Relaxed structures: HfSnTe4

In HfSnTe4, one Sn atom in 4 was replaced by Al, In or Pb. All runs used one cell of 24 atoms, in which the atoms and the lattice relaxed.

HfSnTe4 (P3m1), relaxed in LDA (SIESTA):
{"group": "P3m1", "cell": {"a": 3.965, "c": 12.903}, "sites": [["Hf", "1b", "1/3", "2/3", 0.8726], ["Sn", "1c", "2/3", "1/3", 0.3767], ["Te", "1a", 0, 0, 0.0054], ["Te", "1a", 0, 0, 0.5177], ["Te", "1b", "1/3", "2/3", 0.2373], ["Te", "1c", "2/3", "1/3", 0.7403]]}

Al substituting for Sn in HfSnTe4 (P3m1), 1 in 4, relaxed in r2SCAN+D3(BJ) (VASP):
{"group": "P3m1", "cell": {"a": 7.983, "c": 13.741}, "sites": [["Al", "1a", 0, 0, 0.3765], ["Hf", "1c", "2/3", "1/3", 0.873], ["Hf", "3d", 0.1671, 0.3342, 0.8731], ["Sn", "3d", 0.5001, 0.0002, 0.3766], ["Te", "1a", 0, 0, 0.7477], ["Te", "1b", "1/3", "2/3", 0.0001], ["Te", "1b", "1/3", "2/3", 0.508], ["Te", "1c", "2/3", "1/3", 0.2453], ["Te", "3d", 0.159, 0.3181, 0.2511], ["Te", "3d", 0.3177, 0.1589, 0.5027], ["Te", "3d", 0.3333, 0.1666, 0.9994], ["Te", "3d", 0.5001, 0.0002, 0.747]]}

Al substituting for Sn in HfSnTe4 (P3m1), 1 in 4, relaxed in rev-vdW-DF2 (VASP):
{"group": "P3m1", "cell": {"a": 7.978, "c": 13.535}, "sites": [["Al", "1a", 0, 0, 0.3772], ["Hf", "1c", "2/3", "1/3", 0.8722], ["Hf", "3d", 0.1672, 0.3344, 0.8724], ["Sn", "3d", 0.5001, 0.0003, 0.3771], ["Te", "1a", 0, 0, 0.744], ["Te", "1b", "1/3", "2/3", 0.003], ["Te", "1b", "1/3", "2/3", 0.5143], ["Te", "1c", "2/3", "1/3", 0.2402], ["Te", "3d", 0.1573, 0.3146, 0.2474], ["Te", "3d", 0.3143, 0.1571, 0.5081], ["Te", "3d", 0.3332, 0.1666, 0.0018], ["Te", "3d", 0.5001, 0.0002, 0.7429]]}

Al substituting for Sn in HfSnTe4 (P3m1), 1 in 4, relaxed in LDA (SIESTA):
{"group": "P3m1", "cell": {"a": 7.852, "c": 12.934}, "sites": [["Al", "1a", 0, 0, 0.3768], ["Hf", "1c", "2/3", "1/3", 0.8721], ["Hf", "3d", 0.1674, 0.3349, 0.8726], ["Sn", "3d", 0.5003, 0.0005, 0.3768], ["Te", "1a", 0, 0, 0.7405], ["Te", "1b", "1/3", "2/3", 0.0076], ["Te", "1b", "1/3", "2/3", 0.5194], ["Te", "1c", "2/3", "1/3", 0.2345], ["Te", "3d", 0.1574, 0.3149, 0.2426], ["Te", "3d", 0.3143, 0.1572, 0.5131], ["Te", "3d", 0.3333, 0.1667, 0.006], ["Te", "3d", 0.5001, 0.0003, 0.7387]]}

In substituting for Sn in HfSnTe4 (P3m1), 1 in 4, relaxed in r2SCAN+D3(BJ) (VASP):
{"group": "P3m1", "cell": {"a": 8.043, "c": 13.743}, "sites": [["Hf", "1c", "2/3", "1/3", 0.8732], ["Hf", "3d", 0.1668, 0.3335, 0.8731], ["In", "1a", 0, 0, 0.3765], ["Sn", "3d", 0.5, 0.0001, 0.3766], ["Te", "1a", 0, 0, 0.7479], ["Te", "1b", "1/3", "2/3", 0.5074], ["Te", "1b", "1/3", "2/3", 0.9983], ["Te", "1c", "2/3", "1/3", 0.2461], ["Te", "3d", 0.1678, 0.3356, 0.2471], ["Te", "3d", 0.3331, 0.1666, 0.9988], ["Te", "3d", 0.3353, 0.1676, 0.5063], ["Te", "3d", 0.5001, 0.0002, 0.7483]]}

In substituting for Sn in HfSnTe4 (P3m1), 1 in 4, relaxed in rev-vdW-DF2 (VASP):
{"group": "P3m1", "cell": {"a": 8.029, "c": 13.551}, "sites": [["Hf", "1c", "2/3", "1/3", 0.8726], ["Hf", "3d", 0.1668, 0.3336, 0.8725], ["In", "1a", 0, 0, 0.3766], ["Sn", "3d", 0.5001, 0.0001, 0.3771], ["Te", "1a", 0, 0, 0.7441], ["Te", "1b", "1/3", "2/3", 0.0012], ["Te", "1b", "1/3", "2/3", 0.5132], ["Te", "1c", "2/3", "1/3", 0.2417], ["Te", "3d", 0.1667, 0.3334, 0.2426], ["Te", "3d", 0.3324, 0.1662, 0.5122], ["Te", "3d", 0.333, 0.1665, 0.0014], ["Te", "3d", 0.5001, 0.0003, 0.7444]]}

In substituting for Sn in HfSnTe4 (P3m1), 1 in 4, relaxed in LDA (SIESTA):
{"group": "P3m1", "cell": {"a": 7.898, "c": 12.931}, "sites": [["Hf", "1c", "2/3", "1/3", 0.8729], ["Hf", "3d", 0.1669, 0.3339, 0.8726], ["In", "1a", 0, 0, 0.3761], ["Sn", "3d", 0.5001, 0.0002, 0.3769], ["Te", "1a", 0, 0, 0.74], ["Te", "1b", "1/3", "2/3", 0.0055], ["Te", "1b", "1/3", "2/3", 0.5187], ["Te", "1c", "2/3", "1/3", 0.2361], ["Te", "3d", 0.1663, 0.3326, 0.2374], ["Te", "3d", 0.3309, 0.1655, 0.5175], ["Te", "3d", 0.3329, 0.1664, 0.0058], ["Te", "3d", 0.5003, 0.0006, 0.7401]]}

Pb substituting for Sn in HfSnTe4 (P3m1), 1 in 4, relaxed in r2SCAN+D3(BJ) (VASP):
{"group": "P3m1", "cell": {"a": 8.096, "c": 13.735}, "sites": [["Hf", "1c", "2/3", "1/3", 0.8731], ["Hf", "3d", 0.1665, 0.3331, 0.8728], ["Pb", "1a", 0, 0, 0.3769], ["Sn", "3d", 0, 0.5, 0.3769], ["Te", "1a", 0, 0, 0.748], ["Te", "1b", "1/3", "2/3", 0.5068], ["Te", "1b", "1/3", "2/3", 0.9965], ["Te", "1c", "2/3", "1/3", 0.2475], ["Te", "3d", 0.1737, 0.3474, 0.2452], ["Te", "3d", 0.333, 0.1665, 0.9978], ["Te", "3d", 0.3475, 0.1737, 0.5088], ["Te", "3d", 0.5002, 0.0003, 0.749]]}

Pb substituting for Sn in HfSnTe4 (P3m1), 1 in 4, relaxed in rev-vdW-DF2 (VASP):
{"group": "P3m1", "cell": {"a": 8.065, "c": 13.639}, "sites": [["Hf", "1c", "2/3", "1/3", 0.8728], ["Hf", "3d", 0.1664, 0.3328, 0.8722], ["Pb", "1a", 0, 0, 0.371], ["Sn", "3d", 0.5001, 0.0001, 0.3794], ["Te", "1a", 0, 0, 0.7449], ["Te", "1b", "1/3", "2/3", 0.5134], ["Te", "1b", "1/3", "2/3", 0.9981], ["Te", "1c", "2/3", "1/3", 0.2452], ["Te", "3d", 0.1769, 0.3537, 0.2398], ["Te", "3d", 0.3329, 0.1664, 0.0004], ["Te", "3d", 0.3406, 0.1703, 0.5141], ["Te", "3d", 0.5003, 0.0006, 0.7457]]}

Pb substituting for Sn in HfSnTe4 (P3m1), 1 in 4, relaxed in LDA (SIESTA):
{"group": "P3m1", "cell": {"a": 7.937, "c": 12.975}, "sites": [["Hf", "1c", "2/3", "1/3", 0.8733], ["Hf", "3d", 0.1663, 0.3325, 0.8725], ["Pb", "1a", 0, 0, 0.3767], ["Sn", "3d", 0.0003, 0.5001, 0.3767], ["Te", "1a", 0, 0, 0.7398], ["Te", "1b", "1/3", "2/3", 0.0028], ["Te", "1b", "1/3", "2/3", 0.5179], ["Te", "1c", "2/3", "1/3", 0.2376], ["Te", "3d", 0.1727, 0.3454, 0.2341], ["Te", "3d", 0.3327, 0.1663, 0.0052], ["Te", "3d", 0.3456, 0.1728, 0.5206], ["Te", "3d", 0.5002, 0.0004, 0.7416]]}
